Relaxed structures: Pd

The crystal structure of Pd was changed from bcc to fcc or hcp. The composition was held, and the atoms and the lattice relaxed within each structure's symmetry.

Pd (Im-3m), unstable to distortion according to a learned potential, relaxed in r2SCAN (VASP):
{"group": "Im-3m", "cell": {"a": 3.113}, "sites": [["Pd", "2a", 0, 0, 0]]}

Pd (Im-3m), unstable to distortion according to a learned potential, relaxed in WC (GPAW):
{"group": "Im-3m", "cell": {"a": 3.094}, "sites": [["Pd", "2a", 0, 0, 0]]}

Pd (Im-3m), unstable to distortion according to a learned potential, relaxed in LAK (VASP):
{"group": "Im-3m", "cell": {"a": 3.204}, "sites": [["Pd", "2a", 0, 0, 0]]}

Pd (Im-3m), unstable to distortion according to a learned potential, relaxed in HSE06 (VASP):
{"group": "Im-3m", "cell": {"a": 3.11}, "sites": [["Pd", "2a", 0, 0, 0]]}

Pd (Fm-3m), relaxed in r2SCAN (VASP):
{"group": "Fm-3m", "cell": {"a": 3.914}, "sites": [["Pd", "4a", 0, 0, 0]]}

Pd (Fm-3m), relaxed in WC (GPAW):
{"group": "Fm-3m", "cell": {"a": 3.889}, "sites": [["Pd", "4a", 0, 0, 0]]}

Pd (Fm-3m), relaxed in LAK (VASP):
{"group": "Fm-3m", "cell": {"a": 4.029}, "sites": [["Pd", "4a", 0, 0, 0]]}

Pd (P63/mmc), relaxed in WC (GPAW):
{"group": "P6_3/mmc", "cell": {"a": 2.728, "c": 4.58}, "sites": [["Pd", "2c", "1/3", "2/3", 0.25]]}

Pd (P63/mmc), relaxed in LAK (VASP):
{"group": "P6_3/mmc", "cell": {"a": 2.826, "c": 4.749}, "sites": [["Pd", "2c", "1/3", "2/3", 0.25]]}
